Relaxed structures: BeZnS2

A uniaxial stress strained BeZnS2 along [0001]. Positive strain is tensile. The atoms and the rest of the lattice relaxed, so that the only stress is the imposed one.

BeZnS2 (P3m1), relaxed in rSCAN (GPAW):
{"group": "P3m1", "cell": {"a": 3.617, "c": 5.983}, "sites": [["Be", "1a", 0, 0, 0.5016], ["S", "1a", 0, 0, 0.8525], ["S", "1c", "2/3", "1/3", 0.3911], ["Zn", "1c", "2/3", "1/3", 0.0049]]}

BeZnS2 (P3m1), -2% uniaxial strain along [0001], relaxed in PBEsol (Quantum ESPRESSO):
{"group": "P3m1", "cell": {"a": 3.611, "c": 5.836}, "sites": [["Be", "1a", 0, 0, 0.4988], ["S", "1a", 0, 0, 0.8532], ["S", "1c", "2/3", "1/3", 0.3943], ["Zn", "1c", "2/3", "1/3", 0.0037]]}

BeZnS2 (P3m1), -2% uniaxial strain along [0001], relaxed in LDA (GPAW):
{"group": "P3m1", "cell": {"a": 3.577, "c": 5.777}, "sites": [["Be", "1a", 0, 0, 0.4986], ["S", "1a", 0, 0, 0.8545], ["S", "1c", "2/3", "1/3", 0.3934], ["Zn", "1c", "2/3", "1/3", 0.0035]]}

BeZnS2 (P3m1), -2% uniaxial strain along [0001], relaxed in rSCAN (GPAW):
{"group": "P3m1", "cell": {"a": 3.633, "c": 5.863}, "sites": [["Be", "1a", 0, 0, 0.5], ["S", "1a", 0, 0, 0.8544], ["S", "1c", "2/3", "1/3", 0.3929], ["Zn", "1c", "2/3", "1/3", 0.0027]]}

BeZnS2 (P3m1), -1% uniaxial strain along [0001], relaxed in PBEsol (Quantum ESPRESSO):
{"group": "P3m1", "cell": {"a": 3.602, "c": 5.895}, "sites": [["Be", "1a", 0, 0, 0.4997], ["S", "1a", 0, 0, 0.8522], ["S", "1c", "2/3", "1/3", 0.3933], ["Zn", "1c", "2/3", "1/3", 0.0049]]}

BeZnS2 (P3m1), -1% uniaxial strain along [0001], relaxed in LDA (GPAW):
{"group": "P3m1", "cell": {"a": 3.568, "c": 5.836}, "sites": [["Be", "1a", 0, 0, 0.4995], ["S", "1a", 0, 0, 0.8535], ["S", "1c", "2/3", "1/3", 0.3923], ["Zn", "1c", "2/3", "1/3", 0.0046]]}

BeZnS2 (P3m1), -1% uniaxial strain along [0001], relaxed in rSCAN (GPAW):
{"group": "P3m1", "cell": {"a": 3.625, "c": 5.923}, "sites": [["Be", "1a", 0, 0, 0.5008], ["S", "1a", 0, 0, 0.8534], ["S", "1c", "2/3", "1/3", 0.392], ["Zn", "1c", "2/3", "1/3", 0.0038]]}

BeZnS2 (P3m1), +1% uniaxial strain along [0001], relaxed in LDA (GPAW):
{"group": "P3m1", "cell": {"a": 3.552, "c": 5.954}, "sites": [["Be", "1a", 0, 0, 0.5012], ["S", "1a", 0, 0, 0.8518], ["S", "1c", "2/3", "1/3", 0.3904], ["Zn", "1c", "2/3", "1/3", 0.0067]]}

BeZnS2 (P3m1), +1% uniaxial strain along [0001], relaxed in rSCAN (GPAW):
{"group": "P3m1", "cell": {"a": 3.609, "c": 6.043}, "sites": [["Be", "1a", 0, 0, 0.5022], ["S", "1a", 0, 0, 0.8517], ["S", "1c", "2/3", "1/3", 0.3903], ["Zn", "1c", "2/3", "1/3", 0.0058]]}

BeZnS2 (P3m1), +2% uniaxial strain along [0001], relaxed in LDA (GPAW):
{"group": "P3m1", "cell": {"a": 3.544, "c": 6.013}, "sites": [["Be", "1a", 0, 0, 0.5019], ["S", "1a", 0, 0, 0.851], ["S", "1c", "2/3", "1/3", 0.3895], ["Zn", "1c", "2/3", "1/3", 0.0075]]}

BeZnS2 (P3m1), +2% uniaxial strain along [0001], relaxed in rSCAN (GPAW):
{"group": "P3m1", "cell": {"a": 3.602, "c": 6.103}, "sites": [["Be", "1a", 0, 0, 0.5028], ["S", "1a", 0, 0, 0.851], ["S", "1c", "2/3", "1/3", 0.3896], ["Zn", "1c", "2/3", "1/3", 0.0066]]}

BeZnS2 (P3m1), +2% uniaxial strain along [0001], other dimensions held, relaxed in PBEsol (Quantum ESPRESSO):
{"group": "P3m1", "cell": {"a": 3.594, "c": 6.074}, "sites": [["Be", "1a", 0, 0, 0.502], ["S", "1a", 0, 0, 0.8502], ["S", "1c", "2/3", "1/3", 0.3908], ["Zn", "1c", "2/3", "1/3", 0.007]]}

BeZnS2 (P3m1), +2% uniaxial strain along [0001], other dimensions held, relaxed in LDA (GPAW):
{"group": "P3m1", "cell": {"a": 3.56, "c": 6.013}, "sites": [["Be", "1a", 0, 0, 0.5018], ["S", "1a", 0, 0, 0.8516], ["S", "1c", "2/3", "1/3", 0.3897], ["Zn", "1c", "2/3", "1/3", 0.0069]]}

BeZnS2 (P3m1), +2% uniaxial strain along [0001], other dimensions held, relaxed in rSCAN (GPAW):
{"group": "P3m1", "cell": {"a": 3.617, "c": 6.103}, "sites": [["Be", "1a", 0, 0, 0.5028], ["S", "1a", 0, 0, 0.8515], ["S", "1c", "2/3", "1/3", 0.3898], ["Zn", "1c", "2/3", "1/3", 0.006]]}
